Relaxed structures: Sc4InN5

The amount of Si in Sc4InN5 was varied, by putting it in place of one N atom (site 1 of 3) in cells of 30 and 10 atoms. In each cell the atoms and the lattice relaxed.

Si substituting for N (site 1 of 3) in Sc4InN5 (R-3m), 6.67% Si, relaxed in PBEsol (VASP):
{"group": "C2/m", "cell": {"a": 5.621, "b": 9.737, "c": 13.256, "beta": 98.12}, "sites": [["In", "2d", 0, 0.5, 0.5], ["In", "4h", 0, 0.1659, 0.5], ["N", "4g", 0, 0.3333, 0], ["N", "4i", 0.0978, 0.5, 0.7948], ["N", "4i", 0.2007, 0, 0.6041], ["N", "8j", 0.0985, 0.1669, 0.7948], ["N", "8j", 0.2017, 0.3337, 0.6039], ["Sc", "4i", 0.0997, 0, 0.2988], ["Sc", "4i", 0.1725, 0.5, 0.1073], ["Sc", "8j", 0.1012, 0.3333, 0.304], ["Sc", "8j", 0.2174, 0.1816, 0.1073], ["Si", "2a", 0, 0, 0]]}

Si substituting for N (site 1 of 3) in Sc4InN5 (R-3m), 20% Si, relaxed in PBEsol (VASP):
10
Lattice="-3.2082 0 0 1.6041 -2.7784 0 1.6041 0.9261 14.4797" pbc="T T T"
Si 0 0 0
Sc 0 -1.852 2.116
N -1.604 -0.926 3.299
Sc 0 0 4.631
N 0 -1.852 5.864
In 1.604 -0.926 7.24
N 0 0 8.615
Sc 0 -1.852 9.849
N 1.604 -0.926 11.18
Sc 0 0 12.364
